Relaxed structures: CuTaO3

In CuTaO3, every Cu atom was replaced by Li or Ag. Each began in the structure of CuTaO3, and the atoms and the lattice relaxed within its symmetry.

CuTaO3 (C2/m), relaxed in r2SCAN (our DFT code):
{"group": "C2/m", "cell": {"a": 9.524, "b": 8.534, "c": 6.763, "beta": 90.19}, "sites": [["Cu", "4g", 0, 0.154, 0], ["Cu", "4i", 0.2186, 0, 0.2033], ["O", "4i", 0.1287, 0, 0.443], ["O", "4i", 0.1816, 0.5, 0.0208], ["O", "8j", 0.0958, 0.1631, 0.7588], ["O", "8j", 0.1312, 0.3386, 0.3915], ["Ta", "4h", 0, 0.2005, 0.5], ["Ta", "4i", 0.2481, 0.5, 0.2707]]}

CuTaO3 (C2/m), relaxed in r2SCAN-L (VASP):
{"group": "C2/m", "cell": {"a": 9.554, "b": 8.56, "c": 6.792, "beta": 90.42}, "sites": [["Cu", "4g", 0, 0.156, 0], ["Cu", "4i", 0.2194, 0, 0.2046], ["O", "4i", 0.1287, 0, 0.4442], ["O", "4i", 0.1808, 0.5, 0.02], ["O", "8j", 0.0962, 0.1634, 0.7591], ["O", "8j", 0.1311, 0.3387, 0.3913], ["Ta", "4h", 0, 0.2003, 0.5], ["Ta", "4i", 0.2479, 0.5, 0.2709]]}

CuTaO3 (C2/m), relaxed in r2SCAN+D3(BJ)-ATM (our DFT code):
{"group": "C2/m", "cell": {"a": 9.471, "b": 8.489, "c": 6.702, "beta": 91.27}, "sites": [["Cu", "4g", 0, 0.1549, 0], ["Cu", "4i", 0.221, 0, 0.2061], ["O", "4i", 0.1284, 0, 0.4436], ["O", "4i", 0.1733, 0.5, 0.0128], ["O", "8j", 0.0991, 0.1642, 0.7621], ["O", "8j", 0.13, 0.3389, 0.3891], ["Ta", "4h", 0, 0.2006, 0.5], ["Ta", "4i", 0.2452, 0.5, 0.2642]]}

LiTaO3 (C2/m), unstable to distortion according to a learned potential, relaxed in r2SCAN (our DFT code) (doubtful: two programs disagree under PBEsol):
{"group": "C2/m", "cell": {"a": 9.32, "b": 8.352, "c": 6.159, "beta": 91.55}, "sites": [["Li", "4g", 0, 0.3143, 0], ["Li", "4i", 0.1849, 0.5, 0.6753], ["O", "4i", 0.1313, 0, 0.4428], ["O", "4i", 0.1547, 0.5, 0.9716], ["O", "8j", 0.1, 0.1708, 0.7911], ["O", "8j", 0.1286, 0.3445, 0.3816], ["Ta", "4h", 0, 0.1948, 0.5], ["Ta", "4i", 0.2419, 0, 0.7734]]}

LiTaO3 (C2/m), unstable to distortion according to a learned potential, relaxed in PBEsol (our DFT code) (doubtful: two programs disagree under PBEsol):
{"group": "C2/m", "cell": {"a": 9.309, "b": 8.338, "c": 6.173, "beta": 91.65}, "sites": [["Li", "4g", 0, 0.3147, 0], ["Li", "4i", 0.1842, 0.5, 0.6759], ["O", "4i", 0.1314, 0, 0.4425], ["O", "4i", 0.1546, 0.5, 0.9725], ["O", "8j", 0.0998, 0.1712, 0.7907], ["O", "8j", 0.129, 0.3447, 0.3822], ["Ta", "4h", 0, 0.1946, 0.5], ["Ta", "4i", 0.2417, 0, 0.772]]}

LiTaO3 (C2/m), unstable to distortion according to a learned potential, relaxed in r2SCAN+D3(BJ)-ATM (our DFT code):
{"group": "C2/m", "cell": {"a": 9.298, "b": 8.344, "c": 6.099, "beta": 91.71}, "sites": [["Li", "4g", 0, 0.3156, 0], ["Li", "4i", 0.1823, 0.5, 0.6693], ["O", "4i", 0.1315, 0, 0.4425], ["O", "4i", 0.1532, 0.5, 0.9667], ["O", "8j", 0.1002, 0.1709, 0.7941], ["O", "8j", 0.1283, 0.3448, 0.3803], ["Ta", "4h", 0, 0.1946, 0.5], ["Ta", "4i", 0.2419, 0, 0.7769]]}

AgTaO3 (C2/m), relaxed in r2SCAN-L (VASP):
{"group": "C2/m", "cell": {"a": 9.55, "b": 8.375, "c": 7.243, "beta": 94.14}, "sites": [["Ag", "4g", 0, 0.199, 0], ["Ag", "4i", 0.2395, 0, 0.2084], ["O", "4i", 0.1265, 0, 0.4504], ["O", "4i", 0.1633, 0.5, 0.0399], ["O", "8j", 0.109, 0.1698, 0.7452], ["O", "8j", 0.1254, 0.3396, 0.3917], ["Ta", "4h", 0, 0.2007, 0.5], ["Ta", "4i", 0.2425, 0.5, 0.2768]]}

AgTaO3 (C2/m), relaxed in r2SCAN+D3(BJ)-ATM (our DFT code):
{"group": "C2/m", "cell": {"a": 9.507, "b": 8.301, "c": 7.16, "beta": 95.06}, "sites": [["Ag", "4g", 0, 0.1973, 0], ["Ag", "4i", 0.238, 0, 0.2087], ["O", "4i", 0.1255, 0, 0.4498], ["O", "4i", 0.1589, 0.5, 0.0346], ["O", "8j", 0.1121, 0.1709, 0.7475], ["O", "8j", 0.1242, 0.3397, 0.39], ["Ta", "4h", 0, 0.2016, 0.5], ["Ta", "4i", 0.2403, 0.5, 0.2729]]}
